Relaxed structures: BaCa2Mg2In2

Films of BaCa2Mg2In2 with (11-20) faces were cut to different thicknesses. Each has the bulk's composition, and bare surfaces. Indices refer to the conventional cell of the ordered crystal (R-3m). The in-plane lattice was held at the bulk's, and all atoms relaxed.

BaCa2Mg2In2 (R-3m), relaxed in PBEsol:
{"group": "R-3m", "cell": {"a": 5.097, "c": 29.678}, "sites": [["Ba", "3a", 0, 0, 0], ["Ca", "6c", 0, 0, 0.1326], ["In", "6c", 0, 0, 0.2494], ["Mg", "6c", 0, 0, 0.4142]]}

BaCa2Mg2In2 (R-3m), relaxed in r2SCAN+D4:
{"group": "R-3m", "cell": {"a": 5.126, "c": 30.312}, "sites": [["Ba", "3a", 0, 0, 0], ["Ca", "6c", 0, 0, 0.1327], ["In", "6c", 0, 0, 0.2479], ["Mg", "6c", 0, 0, 0.4158]]}

The (11-20) surface of BaCa2Mg2In2 (R-3m), 5.1 Å film, relaxed in r2SCAN:
14
Lattice="10.5746 0.0506 0 -2.5372 8.5297 0 0 0 15.5483" pbc="T T F"
Ca 5.31 2.953 6.122
Ca 2.727 5.627 6.122
Mg 3.578 0.041 6.468
Mg 4.459 8.54 6.468
In 2.125 2.532 6.842
In 5.913 6.048 6.842
Ba -1.269 4.265 7.267
Ba 0 0 8.282
In 7.181 1.783 8.707
In 0.856 6.797 8.707
Mg 2.31 4.305 9.081
Mg 5.728 4.275 9.081
Ca 3.996 1.362 9.426
Ca 4.041 7.218 9.426

The (11-20) surface of BaCa2Mg2In2 (R-3m), 5.1 Å film, relaxed in PBEsol:
14
Lattice="10.3211 0.0001 0 -2.5168 8.4612 0 0 0 15.5483" pbc="T T F"
Ca 5.212 2.906 6.095
Ca 2.593 5.555 6.095
Mg 3.536 0.055 6.434
Mg 4.269 8.406 6.434
In 2.071 2.527 6.872
In 5.733 5.934 6.872
Ba -1.258 4.231 7.386
Ba 0 0 8.162
In 6.991 1.704 8.676
In 0.813 6.757 8.676
Mg 5.527 4.176 9.115
Mg 2.277 4.286 9.115
Ca 3.851 1.324 9.453
Ca 3.953 7.137 9.453

The (11-20) surface of BaCa2Mg2In2 (R-3m), 7.6 Å film, relaxed in r2SCAN:
21
Lattice="10.5746 0.0506 0 -2.5372 8.5297 0 0 0 18.0967" pbc="T T F"
Ca 5.298 2.907 6.048
Ca 2.739 5.673 6.048
Mg 7.697 0.392 6.486
Mg 0.341 8.189 6.486
In 2.061 2.482 6.63
In 5.976 6.098 6.63
Ba -1.269 4.265 6.866
Ba 0 0 9.048
Ca 4.023 1.313 9.048
In 7.342 1.969 9.048
Mg 2.286 4.129 9.048
Mg 5.752 4.451 9.048
In 0.696 6.611 9.048
Ca 4.015 7.267 9.048
Ba -1.269 4.265 11.23
In 2.061 2.482 11.467
In 5.976 6.098 11.467
Mg 7.697 0.392 11.61
Mg 0.341 8.189 11.61
Ca 5.298 2.907 12.049
Ca 2.739 5.673 12.049

The (11-20) surface of BaCa2Mg2In2 (R-3m), 7.6 Å film, relaxed in PBEsol:
21
Lattice="10.3211 0.0001 0 -2.5168 8.4612 0 0 0 18.0967" pbc="T T F"
Ca 5.155 2.837 6.082
Ca 2.649 5.625 6.082
Mg 7.59 0.386 6.487
Mg 0.215 8.075 6.487
In 1.949 2.446 6.654
In 5.855 6.016 6.654
Ba -1.258 4.231 6.911
Ba 0 0 9.048
Ca 3.891 1.252 9.048
In 7.172 1.929 9.048
Mg 2.24 4.089 9.048
Mg 5.564 4.372 9.048
In 0.632 6.532 9.048
Ca 3.913 7.209 9.048
Ba -1.258 4.231 11.185
In 1.949 2.446 11.442
In 5.855 6.016 11.442
Mg 7.59 0.386 11.61
Mg 0.215 8.075 11.61
Ca 5.155 2.837 12.014
Ca 2.649 5.625 12.014

The (11-20) surface of BaCa2Mg2In2 (R-3m), 10.2 Å film, relaxed in r2SCAN:
28
Lattice="10.5746 0.0506 0 -2.5372 8.5297 0 0 0 20.645" pbc="T T F"
Ca 5.313 2.986 6.259
Ca 2.724 5.594 6.259
Mg 7.936 0.415 6.522
In 2.043 2.429 6.504
In 5.994 6.151 6.504
Mg 0.102 8.165 6.522
Ba -1.269 4.265 6.708
In 7.269 2.049 8.925
In 0.769 6.531 8.925
Ca 3.918 1.252 9.014
Mg 1.763 3.757 9.039
Mg 6.275 4.823 9.039
Ca 4.119 7.328 9.014
Ba 0 0 9.182
Ba -1.269 4.265 11.463
Mg 7.543 0.558 11.606
Ca 5.388 3.064 11.631
Ca 2.649 5.517 11.631
Mg 0.494 8.022 11.606
In 2.037 2.266 11.72
In 6 6.314 11.72
Ba 0 0 13.937
In 7.263 1.886 14.141
Mg 1.37 3.9 14.123
Mg 6.667 4.68 14.123
In 0.775 6.694 14.141
Ca 3.993 1.329 14.386
Ca 4.045 7.251 14.386

The (11-20) surface of BaCa2Mg2In2 (R-3m), 10.2 Å film, relaxed in PBEsol:
28
Lattice="10.3211 0.0001 0 -2.5168 8.4612 0 0 0 20.645" pbc="T T F"
Ca 5.192 2.905 6.239
Ca 2.612 5.556 6.239
In 1.922 2.399 6.506
In 5.882 6.063 6.506
Mg 7.991 0.438 6.561
Mg -0.187 8.023 6.561
Ba -1.258 4.231 6.796
In 7.114 1.994 8.943
In 0.69 6.468 8.943
Ca 3.831 1.214 8.967
Mg 1.827 3.767 9.04
Mg 5.977 4.694 9.04
Ca 3.973 7.247 8.967
Ba 0 0 9.348
Ba -1.258 4.231 11.297
Mg 7.236 0.463 11.605
Mg 0.569 7.998 11.605
In 1.949 2.237 11.702
Ca 5.231 3.017 11.678
Ca 2.573 5.445 11.678
In 5.856 6.224 11.702
Ba 0 0 13.849
In 7.141 1.832 14.139
Mg 1.072 3.793 14.084
Mg 6.733 4.668 14.084
In 0.664 6.629 14.139
Ca 3.871 1.325 14.406
Ca 3.933 7.136 14.406

The (11-20) surface of BaCa2Mg2In2 (R-3m), 12.7 Å film, relaxed in r2SCAN:
35
Lattice="10.5746 0.0506 0 -2.5372 8.5297 0 0 0 23.1933" pbc="T T F"
Ca 5.316 2.99 6.257
Ca 2.722 5.59 6.257
Mg 7.831 0.407 6.479
In 2.078 2.414 6.475
In 5.96 6.166 6.475
Mg 0.206 8.174 6.479
Ba -1.269 4.265 6.648
In 7.268 2.088 8.94
In 0.77 6.493 8.94
Ca 3.907 1.225 9.049
Mg 1.684 3.692 9.012
Mg 6.353 4.888 9.012
Ca 4.131 7.356 9.049
Ba 0 0 9.051
Mg 7.717 0.674 11.597
In 2.056 2.238 11.597
Ca 5.433 3.125 11.597
Ba -1.269 4.265 11.597
Ca 2.604 5.456 11.597
In 5.981 6.342 11.597
Mg 0.321 7.907 11.597
Ba 0 0 14.143
Ca 3.907 1.225 14.145
Ca 4.131 7.356 14.145
Mg 1.684 3.692 14.181
Mg 6.353 4.888 14.181
In 7.268 2.088 14.254
In 0.77 6.493 14.254
Ba -1.269 4.265 16.545
Mg 7.831 0.407 16.714
In 2.078 2.414 16.719
In 5.96 6.166 16.719
Mg 0.206 8.174 16.714
Ca 5.316 2.99 16.937
Ca 2.722 5.59 16.937

The (11-20) surface of BaCa2Mg2In2 (R-3m), 12.7 Å film, relaxed in PBEsol:
35
Lattice="10.3211 0.0001 0 -2.5168 8.4612 0 0 0 23.1933" pbc="T T F"
Ca 5.189 2.924 6.296
Ca 2.615 5.537 6.296
Mg 7.796 0.435 6.504
In 1.964 2.369 6.492
In 5.84 6.092 6.492
Mg 0.009 8.026 6.504
Ba -1.258 4.231 6.711
Ca 3.795 1.174 9.038
In 7.115 2.048 8.964
Mg 1.624 3.644 9.041
Mg 6.18 4.818 9.041
In 0.689 6.413 8.964
Ca 4.009 7.288 9.038
Ba 0 0 9.144
Mg 7.52 0.643 11.597
In 1.956 2.187 11.597
Ca 5.263 3.055 11.597
Ba -1.258 4.231 11.597
Ca 2.541 5.406 11.597
In 5.848 6.274 11.597
Mg 0.285 7.818 11.597
Ba 0 0 14.05
Ca 3.795 1.174 14.155
In 7.115 2.048 14.229
Mg 1.624 3.644 14.152
Mg 6.18 4.818 14.152
In 0.689 6.413 14.229
Ca 4.009 7.288 14.155
Ba -1.258 4.231 16.482
Mg 7.796 0.435 16.689
In 1.964 2.369 16.701
In 5.84 6.092 16.701
Mg 0.009 8.026 16.689
Ca 5.189 2.924 16.898
Ca 2.615 5.537 16.898

The (11-20) surface of BaCa2Mg2In2 (R-3m), 12.7 Å film, relaxed in r2SCAN+D4:
35
Lattice="10.5291 0.0445 0 -2.5312 8.5095 0 0 0 23.1933" pbc="T T F"
Ca 5.291 2.974 6.264
Ca 2.707 5.58 6.264
Mg 7.789 0.406 6.485
In 2.058 2.403 6.485
In 5.94 6.151 6.485
Mg 0.208 8.148 6.485
Ba -1.266 4.255 6.653
In 7.24 2.079 8.947
In 0.758 6.475 8.947
Mg 1.681 3.686 9.019
Mg 6.317 4.868 9.019
Ba 0 0 9.055
Ca 3.892 1.218 9.056
Ca 4.106 7.335 9.056
Mg 7.68 0.667 11.597
In 2.039 2.23 11.597
Ca 5.403 3.11 11.597
Ba -1.266 4.255 11.597
Ca 2.595 5.443 11.597
In 5.959 6.324 11.597
Mg 0.318 7.887 11.597
Ba 0 0 14.138
Ca 3.892 1.218 14.137
Ca 4.106 7.335 14.137
In 7.24 2.079 14.246
Mg 1.681 3.686 14.174
Mg 6.317 4.868 14.174
In 0.758 6.475 14.246
Ba -1.266 4.255 16.54
Mg 7.789 0.406 16.709
In 2.058 2.403 16.708
In 5.94 6.151 16.708
Mg 0.208 8.148 16.709
Ca 5.291 2.974 16.929
Ca 2.707 5.58 16.929
